Relaxed structures: Ta2NbVC3

Hydrostatic pressure was applied to Ta2NbVC3. The atoms and the lattice relaxed at each pressure.

Ta2NbVC3 (R3m), at 5 GPa, relaxed in PBEsol (VASP):
{"group": "R3m", "cell": {"a": 3.062, "c": 29.425}, "sites": [["C", "3a", 0, 0, 0.0007], ["C", "3a", 0, 0, 0.2456], ["C", "3a", 0, 0, 0.7574], ["Nb", "3a", 0, 0, 0.871], ["Ta", "3a", 0, 0, 0.3794], ["Ta", "3a", 0, 0, 0.6222], ["V", "3a", 0, 0, 0.1237]]}

Ta2NbVC3 (R3m), at 10 GPa, relaxed in PBEsol (VASP):
{"group": "R3m", "cell": {"a": 3.047, "c": 29.237}, "sites": [["C", "3a", 0, 0, 0.2423], ["C", "3a", 0, 0, 0.7547], ["C", "3a", 0, 0, 0.9993], ["Nb", "3a", 0, 0, 0.1294], ["Ta", "3a", 0, 0, 0.3779], ["Ta", "3a", 0, 0, 0.6205], ["V", "3a", 0, 0, 0.876]]}

Ta2NbVC3 (R3m), at 15 GPa, relaxed in PBEsol (VASP):
{"group": "R3m", "cell": {"a": 3.033, "c": 29.06}, "sites": [["C", "3a", 0, 0, 0.0007], ["C", "3a", 0, 0, 0.2451], ["C", "3a", 0, 0, 0.758], ["Nb", "3a", 0, 0, 0.8702], ["Ta", "3a", 0, 0, 0.3796], ["Ta", "3a", 0, 0, 0.622], ["V", "3a", 0, 0, 0.1243]]}
